Crystal record: ZrNiCuZn (F-43m)

This crystal was modelled from TiNiCuZn (F-43m) by replacing Ti by Zr.

How was it computed?
r2SCAN: meta-GGA DFT (our DFT code), gave the structure
PBEsol: plane-wave DFT (our DFT code), relaxed for itself

Computing times, on virtual CPUs of a shared AMD EPYC server
Method | k-points | One run
r2SCAN (our DFT code) | 11×11×11 | 26 s on 1 CPU
PBEsol (our DFT code) | 11×11×11 | 19 s on 1 CPU
r2SCAN+rVV10 (our DFT code) | 11×11×11 | 18 s on 1 CPU
r2SCAN-L (VASP) | 11×11×11 | not given
HSE06 (our DFT code) | 9×9×9 | 46 s on 4 CPUs
HISS (our DFT code) | 9×9×9 | 44 s on 4 CPUs
One run is the wall time to compute the 4-atom cell from scratch, at fixed geometry with those k-points, plus any analysis of its bands, orbitals and charges, which differs between methods.

The properties listed below are for a state with no moment on Ni. The plasma energy is the unscreened one, from the bands' slopes on the Fermi surface, which was sampled on a fine grid of its own, and not on the k-mesh. It is not the plasmon's energy, which is shifted by transitions between bands. Among metals that have been measured, Drude fits to optical data mostly come within 10% of such values for simple and noble metals. They are up to about 40% lower for transition metals and their compounds, and lower still for strongly correlated ones. The product ρλ of resistivity and mean free path follows from the Fermi surface alone, which was sampled on a fine grid of its own, and not on the k-mesh. It assumes one mean free path λ for all electrons, and gives neither ρ nor λ by itself. The smaller it is, the less resistivity a thin film's or wire's surfaces add. As a guide to real films it is rough: among metals that have been measured, fits to resistivity against thickness match it for some, and are larger for most, at times tenfold.

Where are the atoms?
The crystal is cubic (F-43m). Its primitive cell in POSCAR format:
ZrNiCuZn
1.0
0 3.0553 3.0553
3.0553 0 3.0553
3.0553 3.0553 0
Zr Ni Cu Zn
1 1 1 1
Direct
0 0 0
0.75 0.75 0.75
0.25 0.25 0.25
0.5 0.5 0.5

What does the calculation predict?
Property | r2SCAN | PBEsol
Formation energy (eV/atom) | −0.296 | −0.305
Volume per atom (Å³) | 14.26 | 14.02
Drude plasma energy (mean over directions), in eV | 4.40 | 4.33
Resistivity times mean free path, ρλ (mean over directions), in 10⁻¹⁶ Ω m² | 10.3 | 9.9

It has no band gap in r2SCAN, and the states at the Fermi level are mainly Zr d and Ni d. It has none in HSE06 or HISS either.

What is known of its stability?
At 0 K, PBEsol finds no imaginary vibration at the zone centre, though the machine-learned potential PET-OMat-S finds it unstable, with imaginary vibration in a supercell of 32 atoms (down to 27i cm⁻¹).